Ni3Au2Ga (Cmmm)

Ni3Au2Ga was built from Ni3Cu2Ga (Cmmm) by replacing Cu by Au.

We optimised the atoms and lattice with plane-wave r2SCAN in VASP, keeping the symmetry. We then ran HLE17 (VASP) on the result. For comparison we relaxed it with PBEsol (VASP) and the machine-learned potential PET-OMat-S.

Computing times, on virtual CPUs of a shared Intel Xeon server
Method | k-points | One run
r2SCAN (VASP) | 10×10×11 | not given
r2SCAN (GPAW) | 10×10×11 | 6.3 min on 8 CPUs
PBEsol (VASP) | 10×10×11 | not given
HLE17 (VASP) | 10×10×11 | not given
PET-OMat-S | n/a | under 1 s on 1 CPU
One run is the wall time to compute the 6-atom cell from scratch, at fixed geometry with those k-points, plus any analysis of its bands, orbitals and charges, which differs between methods.

The properties listed below are for a state with no moment on Ni. HLE17 is the meta-GGA TPSS with its exchange raised by a quarter and its correlation halved, for band gaps. The density of states is a broadened average over interpolated bands, and can be 20% or more from the value at the Fermi level itself.

The crystal is orthorhombic (Cmmm). Its primitive cell in extended XYZ format, in Å:
6
Lattice="0 2.0095 -5.8628 0 2.0095 5.8628 3.391 0 0" pbc="T T T"
Ni 0 0 0
Ni 0 2.009 -1.784
Ni 0 2.009 1.784
Au 1.696 2.009 -3.901
Au 1.696 2.009 3.901
Ga 1.696 2.009 0

At 0 K, PET-OMat-S finds no imaginary vibration in a supercell of 12 atoms.

Property | Method and value
Formation energy (eV/atom) | r2SCAN gives −0.093, PBEsol gives −0.147, PET-OMat-S gives −0.122
Volume per atom (Å³) | r2SCAN gives 13.32, PBEsol gives 13.09, PET-OMat-S gives 13.66
Bulk modulus (GPa) | PET-OMat-S gives 160
Density of states at E_F (states/eV per atom) | r2SCAN gives 0.52, PBEsol gives 0.54, HLE17 gives 0.35

It has no band gap in r2SCAN, and the states at the Fermi level are mainly Ni d.